Relaxed structures from a DFT study of Au on Cd's site in CdTe (F-43m)

They can include metastable forms and reference structures, such as a clean host or a free molecule. Learned potentials proposed many of the starting structures, and made any amorphous part.

A periodic cell (1 Au, 26 Cd and 27 Te atoms, charge -1), relaxed in HSE06:
54
Lattice="9.7754 0 -9.7754 0 9.7754 -9.7754 9.7754 9.7754 0" pbc="T T T"
Cd 13.016 13.023 -19.522
Cd 16.334 16.34 -19.517
Te 11.373 11.373 -17.972
Te 17.979 17.977 -17.98
Te 14.672 14.666 -17.938
Cd 13.012 9.827 -16.333
Cd 9.818 13.019 -16.331
Cd 16.29 13.049 -16.289
Cd 13.046 16.298 -16.295
Cd 19.518 16.338 -16.334
Cd 16.337 19.534 -16.336
Te 11.409 8.148 -14.683
Te 8.144 11.417 -14.678
Te 14.668 11.393 -14.671
Te 11.404 14.663 -14.674
Te 17.936 14.665 -14.674
Te 14.676 17.929 -14.679
Cd 9.779 9.791 -13.059
Cd 13.032 6.546 -13.031
Cd 16.334 9.829 -13.011
Cd 13.046 13.048 -13.049
Cd 19.523 13.022 -13.013
Cd 9.825 16.335 -13.013
Cd 16.295 16.297 -13.047
Cd 13.025 19.53 -13.022
Te 11.413 4.885 -11.415
Te 8.152 8.148 -11.413
Te 14.68 8.15 -11.412
Te 4.888 11.411 -11.417
Te 11.407 11.405 -11.412
Te 17.971 11.371 -11.372
Te 8.153 14.678 -11.414
Te 14.67 14.662 -11.409
Te 11.38 17.967 -11.381
Cd 9.78 6.515 -9.78
Cd 6.511 9.787 -9.782
Cd 13.057 9.792 -9.78
Cd 16.33 13.019 -9.819
Cd 9.783 13.063 -9.78
Cd 13.014 16.334 -9.823
Te 4.886 8.143 -8.153
Te 11.409 8.148 -8.155
Te 8.152 11.405 -8.154
Te 11.415 14.676 -8.151
Te 8.144 4.884 -8.149
Te 14.674 11.416 -8.147
Cd 3.261 3.275 -6.52
Cd 6.524 6.535 -6.521
Cd 9.782 9.788 -6.509
Te 4.889 4.896 -4.888
Te 8.151 8.144 -4.886
Te 11.415 11.41 -4.888
Cd 6.526 3.277 -3.256
Au 0.029 0.038 -0.02

A periodic cell (1 Au, 26 Cd and 27 Te atoms, net moment 1 μB), relaxed in HSE06:
54
Lattice="9.7754 0 -9.7754 0 9.7754 -9.7754 9.7754 9.7754 0" pbc="T T T"
Te 11.372 11.374 -17.963
Te 18.023 17.936 -18.014
Te 14.681 14.687 -17.928
Cd 13.021 9.822 -16.319
Cd 16.294 13.046 -16.296
Te 11.421 8.147 -14.677
Te 8.17 11.407 -14.68
Te 14.67 11.405 -14.672
Te 11.421 14.683 -14.666
Te 17.921 14.688 -14.684
Te 14.67 17.969 -14.673
Cd 9.751 3.285 -13.027
Cd 6.518 6.549 -13.048
Cd 13.045 6.538 -13.038
Cd 9.792 9.78 -13.046
Cd 16.324 9.821 -13.025
Cd 13.047 13.045 -13.046
Te 11.413 4.893 -11.416
Te 14.682 8.149 -11.419
Te 8.155 8.153 -11.412
Te 4.879 11.403 -11.391
Te 11.416 11.401 -11.417
Te 17.968 11.376 -11.384
Te 8.15 14.633 -11.421
Te 14.661 14.684 -11.42
Te 11.324 17.931 -11.331
Au 9.788 0.063 -9.789
Cd 6.545 3.277 -9.817
Cd 3.245 6.534 -9.769
Cd 9.781 6.524 -9.783
Cd 6.519 9.776 -9.773
Cd 13.047 9.78 -9.79
Cd 9.785 13.032 -9.78
Cd 13.019 3.28 -9.748
Te 8.148 4.89 -8.153
Te 11.408 8.152 -8.159
Te 8.148 11.399 -8.15
Te 14.684 11.404 -8.172
Te 4.885 8.144 -8.145
Te 11.423 14.632 -8.146
Cd 6.581 0.024 -6.575
Cd 3.283 3.247 -6.508
Cd 9.814 3.28 -6.542
Cd 0.027 6.533 -6.543
Cd 6.52 6.53 -6.521
Cd 13.051 6.548 -6.521
Cd 9.775 9.776 -6.519
Te 4.894 4.881 -4.891
Te 8.145 8.143 -4.889
Te 11.392 11.405 -4.886
Cd 6.511 3.248 -3.271
Cd 9.775 6.529 -3.252
Cd 3.213 0.026 -3.215
Cd 6.553 6.536 -0.02

A periodic cell (1 Au, 26 Cd and 27 Te atoms, charge +1), relaxed in HSE06:
54
Lattice="9.7754 0 -9.7754 0 9.7754 -9.7754 9.7754 9.7754 0" pbc="T T T"
Cd 13.028 13.029 -19.542
Te 17.97 17.989 -17.982
Te 11.392 11.313 -17.928
Te 14.672 14.666 -17.921
Cd 9.795 6.55 -16.297
Cd 13.055 9.779 -16.266
Cd 9.777 13.028 -16.297
Te 8.153 11.398 -14.655
Te 14.668 11.417 -14.658
Te 11.406 14.662 -14.659
Te 17.921 14.663 -14.668
Te 14.661 17.918 -14.664
Te 11.41 8.14 -14.65
Cd 6.522 6.528 -13.027
Cd 9.779 9.778 -13.023
Cd 13.025 13.035 -13.026
Te 11.394 4.866 -11.395
Te 8.145 8.141 -11.403
Te 14.649 8.134 -11.41
Te 17.933 11.291 -11.395
Te 4.894 11.4 -11.394
Te 11.402 11.397 -11.402
Te 8.152 14.657 -11.402
Te 14.654 14.665 -11.403
Te 11.344 17.989 -11.358
Au 9.787 0.073 -9.766
Cd 6.523 3.247 -9.772
Cd 9.775 6.529 -9.775
Cd 6.527 9.778 -9.769
Cd 13.023 9.773 -9.78
Cd 9.775 13.032 -9.774
Cd 3.248 6.552 -9.747
Te 8.152 4.867 -8.158
Te 14.651 11.395 -8.155
Te 4.899 8.143 -8.137
Te 11.401 8.138 -8.148
Te 8.149 11.397 -8.147
Te 11.398 14.659 -8.149
Cd 6.521 0.039 -6.518
Cd 3.262 3.273 -6.514
Cd 6.519 6.508 -6.515
Cd 13.029 6.526 -6.522
Cd 9.772 9.774 -6.525
Cd 6.525 13.036 -6.525
Te 4.888 4.874 -4.888
Te 8.144 8.133 -4.9
Te 11.397 11.396 -4.898
Cd 3.26 0.041 -3.254
Cd 0.004 3.247 -3.25
Cd 6.518 3.271 -3.256
Cd 3.259 6.505 -3.257
Cd 9.766 6.538 -3.253
Cd 6.495 9.759 -3.284
Cd 6.528 6.542 -0.019

A periodic cell (1 Au, 26 Cd and 27 Te atoms, charge +3), relaxed in HSE06:
54
Lattice="9.7754 0 -9.7754 0 9.7754 -9.7754 9.7754 9.7754 0" pbc="T T T"
Te 17.963 18.032 -17.975
Te 11.387 11.26 -17.934
Te 14.674 14.656 -17.924
Cd 9.797 6.571 -16.289
Cd 9.761 13.018 -16.291
Te 8.145 11.395 -14.65
Te 14.669 11.421 -14.658
Te 11.403 14.652 -14.658
Te 17.927 14.654 -14.667
Te 14.662 17.889 -14.662
Te 11.409 8.143 -14.639
Cd 6.53 6.522 -13.019
Cd 9.774 9.789 -13.012
Cd 13.019 13.039 -13.02
Te 11.385 4.851 -11.385
Te 8.146 8.136 -11.405
Te 14.635 8.134 -11.407
Te 17.931 11.238 -11.397
Te 4.903 11.399 -11.398
Te 11.397 11.399 -11.398
Te 8.157 14.677 -11.396
Te 14.654 14.656 -11.398
Te 11.355 18.036 -11.363
Au 9.78 0.048 -9.772
Cd 9.775 6.543 -9.776
Cd 16.297 6.566 -9.796
Cd 6.539 9.787 -9.775
Cd 13.011 9.784 -9.775
Cd 3.257 13.018 -9.778
Cd 9.773 13.045 -9.774
Cd 16.298 13.007 -9.762
Cd 3.256 6.572 -9.745
Te 8.16 4.851 -8.169
Te 14.645 11.392 -8.151
Te 11.392 14.678 -8.155
Te 4.912 8.144 -8.139
Te 11.403 8.132 -8.146
Te 8.154 11.397 -8.149
Cd 6.491 0.045 -6.49
Cd 3.258 3.292 -6.518
Cd 6.525 6.5 -6.519
Cd 13.024 6.521 -6.528
Cd 3.296 9.767 -6.475
Cd 9.775 9.781 -6.534
Cd 6.533 13.04 -6.531
Te 4.887 4.877 -4.888
Te 8.146 8.13 -4.909
Te 11.402 11.392 -4.905
Cd 3.291 0.053 -3.282
Cd 0.017 3.232 -3.251
Cd 6.523 3.293 -3.252
Cd 3.254 6.498 -3.252
Cd 9.77 6.562 -3.255
Cd 6.475 9.74 -3.303

A periodic cell (1 Au, 26 Cd and 27 Te atoms, charge +2, net moment 1 μB), relaxed in HSE06:
54
Lattice="9.7754 0 -9.7754 0 9.7754 -9.7754 9.7754 9.7754 0" pbc="T T T"
Cd 13.032 13.042 -19.533
Te 17.983 17.993 -17.981
Te 11.39 11.311 -17.927
Te 14.679 14.671 -17.915
Cd 9.804 6.556 -16.29
Cd 13.059 9.791 -16.26
Te 8.157 11.399 -14.653
Te 14.675 11.418 -14.651
Te 11.412 14.665 -14.653
Te 17.924 14.666 -14.665
Te 14.664 17.924 -14.661
Te 11.418 8.142 -14.644
Cd 6.522 6.534 -13.027
Cd 9.781 9.783 -13.019
Cd 13.028 13.04 -13.022
Te 11.399 4.868 -11.39
Te 8.145 8.142 -11.402
Te 14.657 8.136 -11.406
Te 17.948 11.291 -11.379
Te 4.895 11.403 -11.385
Te 11.403 11.398 -11.399
Te 8.155 14.657 -11.399
Te 14.654 14.669 -11.4
Te 11.346 17.995 -11.345
Au 9.793 0.063 -9.759
Cd 6.522 3.259 -9.767
Cd 9.774 6.538 -9.775
Cd 6.528 9.783 -9.766
Cd 13.023 9.777 -9.78
Cd 9.777 13.039 -9.77
Cd 3.254 6.56 -9.737
Te 8.154 4.87 -8.152
Te 14.654 11.393 -8.156
Te 4.904 8.145 -8.127
Te 11.403 8.137 -8.146
Te 8.151 11.396 -8.144
Te 11.402 14.659 -8.145
Cd 6.523 0.05 -6.515
Cd 3.264 3.277 -6.512
Cd 9.779 3.267 -6.515
Cd 6.524 6.517 -6.502
Cd 13.034 6.535 -6.518
Cd 9.772 9.777 -6.523
Cd 6.529 13.042 -6.521
Te 4.891 4.87 -4.884
Te 8.15 8.133 -4.888
Te 11.398 11.395 -4.894
Cd 3.265 0.054 -3.251
Cd 6.521 3.278 -3.251
Cd 3.268 6.511 -3.252
Cd 6.506 9.772 -3.273
Cd 0.011 3.258 -3.249
Cd 9.776 6.546 -3.243
Cd 6.536 6.552 -0.015

A periodic cell (27 Cd and 27 Te atoms), relaxed in DD-RSH-CAM:
54
Lattice="9.7754 0 -9.7754 0 9.7754 -9.7754 9.7754 9.7754 0" pbc="T T T"
Te 11.404 11.399 -17.922
Te 14.662 14.658 -17.922
Te 17.921 17.916 -17.922
Cd 9.776 6.522 -16.291
Cd 13.035 9.781 -16.291
Cd 16.293 13.04 -16.291
Te 11.403 8.142 -14.664
Te 8.147 11.398 -14.664
Te 14.662 11.4 -14.664
Te 11.405 14.658 -14.664
Te 17.92 14.658 -14.664
Te 14.662 17.916 -14.664
Cd 9.776 3.264 -13.033
Cd 6.517 6.522 -13.034
Cd 13.034 6.523 -13.033
Cd 9.776 9.781 -13.032
Cd 16.293 9.781 -13.033
Cd 13.035 13.04 -13.034
Te 11.403 4.883 -11.404
Te 8.144 8.14 -11.406
Te 14.662 8.142 -11.404
Te 4.887 11.398 -11.404
Te 11.405 11.4 -11.407
Te 17.921 11.399 -11.406
Te 8.147 14.658 -11.404
Te 14.662 14.658 -11.406
Te 11.404 17.916 -11.406
Cd 9.776 0.005 -9.775
Cd 6.518 3.264 -9.775
Cd 13.035 3.264 -9.774
Cd 3.259 6.522 -9.775
Cd 9.776 6.524 -9.775
Cd 16.293 6.522 -9.774
Cd 6.519 9.781 -9.775
Cd 13.033 9.781 -9.775
Cd 9.776 13.038 -9.775
Te 8.147 4.883 -8.148
Te 4.887 8.142 -8.148
Te 11.405 8.14 -8.146
Te 8.144 11.4 -8.146
Te 14.662 11.398 -8.148
Te 11.403 14.658 -8.148
Cd 6.518 0.005 -6.516
Cd 3.259 3.263 -6.517
Cd 9.776 3.264 -6.516
Cd 6.518 6.523 -6.517
Cd 13.035 6.522 -6.516
Cd 9.776 9.781 -6.518
Te 4.887 4.882 -4.888
Te 8.147 8.142 -4.889
Te 11.403 11.398 -4.889
Cd 3.259 0.005 -3.258
Cd 6.518 3.263 -3.257
Cd 9.777 6.522 -3.258

A periodic cell (1 Au, 26 Cd and 27 Te atoms, charge -1), relaxed in DD-RSH-CAM:
54
Lattice="9.7754 0 -9.7754 0 9.7754 -9.7754 9.7754 9.7754 0" pbc="T T T"
Cd 13.017 13.023 -19.523
Cd 16.333 16.339 -19.518
Te 11.376 11.377 -17.969
Te 17.975 17.974 -17.976
Te 14.672 14.667 -17.939
Cd 13.012 9.826 -16.332
Cd 9.817 13.019 -16.331
Cd 16.29 13.049 -16.29
Cd 13.046 16.298 -16.295
Cd 19.519 16.337 -16.333
Cd 16.336 19.535 -16.335
Te 11.41 8.148 -14.683
Te 8.144 11.418 -14.677
Te 14.668 11.392 -14.671
Te 11.403 14.663 -14.674
Te 17.937 14.665 -14.674
Te 14.677 17.93 -14.68
Cd 9.779 9.791 -13.059
Cd 13.032 6.546 -13.031
Cd 16.333 9.828 -13.011
Cd 13.046 13.048 -13.048
Cd 19.524 13.023 -13.014
Cd 9.825 16.334 -13.014
Cd 16.295 16.297 -13.046
Cd 13.026 19.53 -13.023
Te 11.414 4.885 -11.416
Te 8.153 8.148 -11.413
Te 14.68 8.149 -11.413
Te 4.889 11.412 -11.418
Te 11.407 11.405 -11.411
Te 17.968 11.375 -11.376
Te 8.152 14.678 -11.414
Te 14.67 14.662 -11.408
Te 11.385 17.963 -11.385
Cd 9.78 6.513 -9.78
Cd 6.511 9.787 -9.782
Cd 13.058 9.792 -9.78
Cd 16.329 13.019 -9.818
Cd 9.783 13.063 -9.78
Cd 13.015 16.333 -9.822
Te 4.886 8.143 -8.152
Te 11.409 8.149 -8.155
Te 8.152 11.406 -8.154
Te 11.416 14.676 -8.151
Te 8.143 4.885 -8.148
Te 14.674 11.417 -8.146
Cd 3.261 3.275 -6.519
Cd 6.523 6.535 -6.521
Cd 9.782 9.787 -6.509
Te 4.889 4.897 -4.888
Te 8.151 8.144 -4.887
Te 11.416 11.411 -4.889
Cd 6.526 3.277 -3.256
Au 0.029 0.038 -0.02

A periodic cell (1 Au, 26 Cd and 27 Te atoms, net moment 1 μB), relaxed in DD-RSH-CAM:
54
Lattice="9.7754 0 -9.7754 0 9.7754 -9.7754 9.7754 9.7754 0" pbc="T T T"
Te 11.374 11.376 -17.961
Te 18.021 17.932 -18.011
Te 14.683 14.688 -17.928
Cd 13.021 9.822 -16.32
Cd 16.294 13.045 -16.296
Te 11.422 8.148 -14.677
Te 8.171 11.409 -14.68
Te 14.67 11.404 -14.672
Te 11.421 14.685 -14.665
Te 17.92 14.689 -14.686
Te 14.67 17.972 -14.673
Cd 9.75 3.286 -13.027
Cd 6.518 6.549 -13.048
Cd 13.045 6.537 -13.038
Cd 9.792 9.78 -13.046
Cd 16.324 9.822 -13.025
Cd 13.047 13.045 -13.046
Te 11.414 4.893 -11.417
Te 8.155 8.153 -11.412
Te 14.682 8.15 -11.42
Te 4.879 11.404 -11.39
Te 11.416 11.402 -11.417
Te 17.966 11.379 -11.386
Te 8.149 14.632 -11.421
Te 14.66 14.686 -11.42
Te 11.327 17.927 -11.334
Au 9.788 0.062 -9.789
Cd 6.545 3.277 -9.819
Cd 3.246 6.532 -9.767
Cd 9.781 6.523 -9.783
Cd 6.519 9.775 -9.773
Cd 13.047 9.779 -9.79
Cd 9.785 13.031 -9.78
Cd 13.019 3.28 -9.746
Te 8.147 4.891 -8.152
Te 11.408 8.152 -8.159
Te 8.148 11.4 -8.15
Te 14.684 11.405 -8.173
Te 4.885 8.145 -8.144
Te 11.424 14.63 -8.145
Cd 6.582 0.026 -6.575
Cd 3.284 3.246 -6.508
Cd 9.816 3.28 -6.542
Cd 0.029 6.531 -6.542
Cd 6.52 6.529 -6.52
Cd 13.05 6.548 -6.522
Cd 9.774 9.776 -6.519
Te 4.893 4.881 -4.891
Te 8.143 8.143 -4.89
Te 11.391 11.407 -4.886
Cd 6.51 3.247 -3.272
Cd 9.773 6.528 -3.253
Cd 3.213 0.027 -3.215
Cd 6.552 6.535 -0.023

A periodic cell (1 Au, 26 Cd and 27 Te atoms, charge +1, net moment 2 μB), relaxed in DD-RSH-CAM:
54
Lattice="9.7754 0 -9.7754 0 9.7754 -9.7754 9.7754 9.7754 0" pbc="T T T"
Cd 13.028 13.028 -19.541
Te 17.967 17.987 -17.979
Te 11.394 11.315 -17.926
Te 14.673 14.667 -17.921
Cd 9.797 6.548 -16.296
Cd 13.056 9.779 -16.265
Cd 9.778 13.028 -16.298
Te 8.153 11.399 -14.655
Te 14.668 11.418 -14.657
Te 11.406 14.663 -14.659
Te 17.922 14.664 -14.668
Te 14.661 17.918 -14.664
Te 11.411 8.141 -14.649
Cd 6.522 6.528 -13.027
Cd 9.779 9.777 -13.023
Cd 13.024 13.034 -13.026
Te 11.395 4.866 -11.394
Te 8.145 8.142 -11.403
Te 14.648 8.134 -11.41
Te 17.931 11.293 -11.397
Te 4.895 11.401 -11.393
Te 11.401 11.398 -11.402
Te 8.151 14.656 -11.403
Te 14.653 14.666 -11.403
Te 11.346 17.987 -11.361
Au 9.787 0.073 -9.766
Cd 9.775 6.529 -9.775
Cd 6.527 9.778 -9.769
Cd 13.023 9.773 -9.78
Cd 9.775 13.031 -9.774
Cd 16.298 13.022 -9.771
Cd 3.249 6.551 -9.745
Te 8.152 4.868 -8.158
Te 14.65 11.396 -8.155
Te 4.9 8.143 -8.136
Te 11.401 8.139 -8.148
Te 8.149 11.397 -8.147
Te 11.398 14.658 -8.149
Cd 6.52 0.041 -6.517
Cd 3.262 3.273 -6.514
Cd 6.519 6.507 -6.515
Cd 13.028 6.525 -6.523
Cd 9.772 9.773 -6.525
Cd 6.525 13.035 -6.526
Te 4.888 4.875 -4.888
Te 8.144 8.133 -4.901
Te 11.397 11.397 -4.899
Cd 3.26 0.043 -3.255
Cd 0.004 3.247 -3.25
Cd 6.518 3.271 -3.256
Cd 3.259 6.503 -3.257
Cd 9.764 6.536 -3.254
Cd 6.493 9.757 -3.285
Cd 6.527 6.541 -0.021

A periodic cell (1 Au, 26 Cd and 27 Te atoms, charge +3), relaxed in DD-RSH-CAM:
54
Lattice="9.7754 0 -9.7754 0 9.7754 -9.7754 9.7754 9.7754 0" pbc="T T T"
Te 17.961 18.031 -17.972
Te 11.388 11.262 -17.933
Te 14.674 14.657 -17.925
Cd 9.796 6.572 -16.29
Cd 9.763 13.016 -16.293
Te 8.145 11.395 -14.65
Te 14.669 11.423 -14.657
Te 11.402 14.652 -14.658
Te 17.928 14.654 -14.667
Te 14.662 17.887 -14.662
Te 11.41 8.143 -14.639
Cd 6.531 6.521 -13.019
Cd 9.774 9.789 -13.013
Cd 13.018 13.039 -13.019
Te 11.385 4.851 -11.385
Te 8.145 8.136 -11.405
Te 14.634 8.134 -11.407
Te 17.929 11.241 -11.4
Te 4.903 11.4 -11.398
Te 11.397 11.4 -11.398
Te 8.157 14.678 -11.396
Te 14.654 14.657 -11.397
Te 11.358 18.035 -11.365
Au 9.779 0.047 -9.773
Cd 9.775 6.543 -9.776
Cd 16.297 6.567 -9.796
Cd 6.538 9.787 -9.775
Cd 13.011 9.784 -9.775
Cd 3.255 13.016 -9.776
Cd 9.773 13.045 -9.774
Cd 16.298 13.006 -9.764
Cd 3.255 6.573 -9.745
Te 8.161 4.851 -8.17
Te 14.644 11.393 -8.151
Te 11.392 14.679 -8.155
Te 4.912 8.144 -8.138
Te 11.403 8.132 -8.145
Te 8.154 11.397 -8.149
Cd 6.491 0.044 -6.489
Cd 3.257 3.292 -6.519
Cd 6.526 6.499 -6.52
Cd 13.024 6.52 -6.529
Cd 3.296 9.768 -6.475
Cd 9.775 9.781 -6.533
Cd 6.534 13.04 -6.532
Te 4.887 4.877 -4.888
Te 8.147 8.13 -4.909
Te 11.402 11.393 -4.905
Cd 3.292 0.052 -3.282
Cd 6.523 3.293 -3.251
Cd 3.253 6.497 -3.252
Cd 9.77 6.562 -3.254
Cd 6.475 9.74 -3.303
Cd 9.791 13.006 -3.25

A periodic cell (1 Au, 26 Cd and 27 Te atoms, charge +2, net moment 1 μB), relaxed in DD-RSH-CAM:
54
Lattice="9.7754 0 -9.7754 0 9.7754 -9.7754 9.7754 9.7754 0" pbc="T T T"
Cd 13.032 13.041 -19.531
Te 17.98 17.991 -17.978
Te 11.393 11.313 -17.924
Te 14.68 14.672 -17.915
Cd 9.806 6.555 -16.29
Cd 13.059 9.792 -16.259
Te 8.157 11.401 -14.653
Te 14.676 11.419 -14.65
Te 11.412 14.666 -14.653
Te 17.925 14.666 -14.666
Te 14.664 17.924 -14.661
Te 11.42 8.142 -14.643
Cd 6.521 6.534 -13.028
Cd 9.781 9.784 -13.02
Cd 13.028 13.04 -13.022
Te 11.399 4.868 -11.389
Te 8.145 8.142 -11.403
Te 14.656 8.136 -11.407
Te 17.945 11.293 -11.382
Te 4.895 11.405 -11.385
Te 11.403 11.398 -11.399
Te 8.155 14.657 -11.4
Te 14.653 14.67 -11.399
Te 11.349 17.993 -11.348
Au 9.793 0.065 -9.76
Cd 6.521 3.258 -9.767
Cd 9.774 6.538 -9.775
Cd 6.528 9.784 -9.766
Cd 13.023 9.777 -9.779
Cd 9.777 13.039 -9.77
Cd 3.255 6.559 -9.735
Te 8.154 4.87 -8.152
Te 14.653 11.394 -8.156
Te 4.905 8.146 -8.125
Te 11.403 8.136 -8.145
Te 8.151 11.396 -8.144
Te 11.402 14.658 -8.144
Cd 6.522 0.051 -6.515
Cd 3.264 3.276 -6.512
Cd 9.78 3.265 -6.516
Cd 6.524 6.516 -6.503
Cd 13.034 6.535 -6.518
Cd 9.772 9.778 -6.523
Cd 6.529 13.042 -6.522
Te 4.891 4.871 -4.884
Te 8.15 8.133 -4.889
Te 11.398 11.396 -4.895
Cd 3.266 0.056 -3.252
Cd 6.521 3.277 -3.251
Cd 3.267 6.51 -3.252
Cd 6.504 9.771 -3.274
Cd 0.011 3.257 -3.25
Cd 9.775 6.544 -3.244
Cd 6.535 6.55 -0.017
